Relaxed structures: BaZrO3

Superlattices of BaZrO3 and BaNbO3 were built with (110) interfaces. Each has n planes of Zr and then n of Nb, and n was varied. Each stands free: its atoms and lattice relaxed, so the two kinds of layer share one in-plane lattice. The two pure crystals are given unstrained, in the same structure.

BaZrO3 (Pm-3m), relaxed in r2SCAN (VASP):
{"group": "Pm-3m", "cell": {"a": 4.206}, "sites": [["Ba", "1a", 0, 0, 0], ["O", "3c", 0, 0.5, 0.5], ["Zr", "1b", 0.5, 0.5, 0.5]]}

BaZrO3 (Pm-3m), relaxed in SCAN+rVV10 (VASP):
{"group": "Pm-3m", "cell": {"a": 4.193}, "sites": [["Ba", "1a", 0, 0, 0], ["O", "3c", 0, 0.5, 0.5], ["Zr", "1b", 0.5, 0.5, 0.5]]}

BaZrO3 (Pm-3m), relaxed in optB88-vdW (SIESTA):
{"group": "Pm-3m", "cell": {"a": 4.226}, "sites": [["Ba", "1a", 0, 0, 0], ["O", "3c", 0, 0.5, 0.5], ["Zr", "1b", 0.5, 0.5, 0.5]]}

Ba2ZrNbO6 (P4/mmm), 1 + 1 superlattice, relaxed in r2SCAN (VASP):
{"group": "P4/mmm", "cell": {"a": 5.872, "c": 4.155}, "sites": [["Ba", "2f", 0, 0.5, 0], ["Nb", "1d", 0.5, 0.5, 0.5], ["O", "1a", 0, 0, 0], ["O", "1c", 0.5, 0.5, 0], ["O", "4k", 0.2552, 0.2552, 0.5], ["Zr", "1b", 0, 0, 0.5]]}

Ba2ZrNbO6 (P4/mmm), 1 + 1 superlattice, relaxed in PBEsol (Quantum ESPRESSO):
{"group": "P4/mmm", "cell": {"a": 5.842, "c": 4.134}, "sites": [["Ba", "2f", 0, 0.5, 0], ["Nb", "1d", 0.5, 0.5, 0.5], ["O", "1a", 0, 0, 0], ["O", "1c", 0.5, 0.5, 0], ["O", "4k", 0.2552, 0.2552, 0.5], ["Zr", "1b", 0, 0, 0.5]]}

Ba2ZrNbO6 (P4/mmm), 1 + 1 superlattice, relaxed in SCAN+rVV10 (VASP):
{"group": "P4/mmm", "cell": {"a": 5.855, "c": 4.142}, "sites": [["Ba", "2f", 0, 0.5, 0], ["Nb", "1d", 0.5, 0.5, 0.5], ["O", "1a", 0, 0, 0], ["O", "1c", 0.5, 0.5, 0], ["O", "4k", 0.2552, 0.2552, 0.5], ["Zr", "1b", 0, 0, 0.5]]}

Ba2ZrNbO6 (P4/mmm), 1 + 1 superlattice, relaxed in optB88-vdW (SIESTA):
{"group": "P4/mmm", "cell": {"a": 5.903, "c": 4.176}, "sites": [["Ba", "2f", 0, 0.5, 0], ["Nb", "1d", 0.5, 0.5, 0.5], ["O", "1a", 0, 0, 0], ["O", "1c", 0.5, 0.5, 0], ["O", "4k", 0.2549, 0.2549, 0.5], ["Zr", "1b", 0, 0, 0.5]]}

Ba2ZrNbO6 (Pmma), 2 + 2 superlattice, relaxed in PBEsol (Quantum ESPRESSO):
{"group": "Pmma", "cell": {"a": 5.841, "b": 4.135, "c": 11.682}, "sites": [["Ba", "2e", 0.25, 0, 0.3764], ["Ba", "2e", 0.25, 0, 0.8719], ["Nb", "2f", 0.25, 0.5, 0.621], ["O", "2b", 0, 0.5, 0], ["O", "2d", 0, 0.5, 0.5], ["O", "2e", 0.25, 0, 0.1293], ["O", "2e", 0.25, 0, 0.622], ["O", "4j", 0.0052, 0.5, 0.7447], ["Zr", "2f", 0.25, 0.5, 0.1273]]}

Ba2ZrNbO6 (Pmma), 2 + 2 superlattice, relaxed in SCAN+rVV10 (VASP):
{"group": "Pmma", "cell": {"a": 5.854, "b": 4.144, "c": 11.704}, "sites": [["Ba", "2e", 0.25, 0, 0.3769], ["Ba", "2e", 0.25, 0, 0.8716], ["Nb", "2f", 0.25, 0.5, 0.621], ["O", "2b", 0, 0.5, 0], ["O", "2d", 0, 0.5, 0.5], ["O", "2e", 0.25, 0, 0.1292], ["O", "2e", 0.25, 0, 0.6221], ["O", "4j", 0.0052, 0.5, 0.7447], ["Zr", "2f", 0.25, 0.5, 0.1273]]}

Ba2ZrNbO6 (Pmma), 2 + 2 superlattice, relaxed in optB88-vdW (SIESTA):
{"group": "Pmma", "cell": {"a": 5.903, "b": 4.178, "c": 11.803}, "sites": [["Ba", "2e", 0.25, 0, 0.3762], ["Ba", "2e", 0.25, 0, 0.8718], ["Nb", "2f", 0.25, 0.5, 0.6211], ["O", "2b", 0, 0.5, 0], ["O", "2d", 0, 0.5, 0.5], ["O", "2e", 0.25, 0, 0.1289], ["O", "2e", 0.25, 0, 0.6221], ["O", "4j", 0.0047, 0.5, 0.745], ["Zr", "2f", 0.25, 0.5, 0.1271]]}

BaNbO3 (Pm-3m), relaxed in r2SCAN (VASP):
{"group": "Pm-3m", "cell": {"a": 4.1}, "sites": [["Ba", "1a", 0, 0, 0], ["Nb", "1b", 0.5, 0.5, 0.5], ["O", "3c", 0, 0.5, 0.5]]}

BaNbO3 (Pm-3m), relaxed in SCAN+rVV10 (VASP):
{"group": "Pm-3m", "cell": {"a": 4.087}, "sites": [["Ba", "1a", 0, 0, 0], ["Nb", "1b", 0.5, 0.5, 0.5], ["O", "3c", 0, 0.5, 0.5]]}

BaNbO3 (Pm-3m), relaxed in optB88-vdW (SIESTA):
{"group": "Pm-3m", "cell": {"a": 4.124}, "sites": [["Ba", "1a", 0, 0, 0], ["Nb", "1b", 0.5, 0.5, 0.5], ["O", "3c", 0, 0.5, 0.5]]}
